Relaxed structures: TlCl

The crystal structure of TlCl was changed from rocksalt to CsCl type, Cmcm or zinc blende. The composition was held, and the atoms and the lattice relaxed within each structure's symmetry.

TlCl (Fm-3m), relaxed in r2SCAN+SOC (VASP):
{"group": "Fm-3m", "cell": {"a": 6.419}, "sites": [["Cl", "4b", 0, 0, 0.5], ["Tl", "4a", 0, 0, 0]]}

TlCl (Pm-3m), unstable to distortion according to a learned potential, relaxed in PBE (Quantum ESPRESSO):
{"group": "Pm-3m", "cell": {"a": 3.894}, "sites": [["Cl", "1b", 0.5, 0.5, 0.5], ["Tl", "1a", 0, 0, 0]]}

TlCl (Pm-3m), unstable to distortion according to a learned potential, relaxed in LDA (CP2K):
{"group": "Pm-3m", "cell": {"a": 3.713}, "sites": [["Cl", "1b", 0.5, 0.5, 0.5], ["Tl", "1a", 0, 0, 0]]}

TlCl (Cmcm), unstable to distortion according to a learned potential, relaxed in PBE (Quantum ESPRESSO):
{"group": "Cmcm", "cell": {"a": 4.394, "b": 12.783, "c": 4.727}, "sites": [["Cl", "4c", 0, 0.1428, 0.25], ["Tl", "4c", 0, 0.3782, 0.25]]}

TlCl (F-43m), relaxed in PBE (Quantum ESPRESSO):
{"group": "F-43m", "cell": {"a": 7.195}, "sites": [["Cl", "4d", 0.25, 0.25, 0.75], ["Tl", "4a", 0, 0, 0]]}

TlCl (F-43m), relaxed in PBEsol (ABINIT):
{"group": "F-43m", "cell": {"a": 7.032}, "sites": [["Cl", "4d", 0.25, 0.25, 0.75], ["Tl", "4a", 0, 0, 0]]}

TlCl (F-43m), relaxed in r2SCAN+SOC (VASP):
{"group": "F-43m", "cell": {"a": 7.106}, "sites": [["Cl", "4d", 0.25, 0.25, 0.75], ["Tl", "4a", 0, 0, 0]]}

TlCl (F-43m), relaxed in LDA (CP2K):
{"group": "F-43m", "cell": {"a": 6.91}, "sites": [["Cl", "4d", 0.25, 0.25, 0.75], ["Tl", "4a", 0, 0, 0]]}
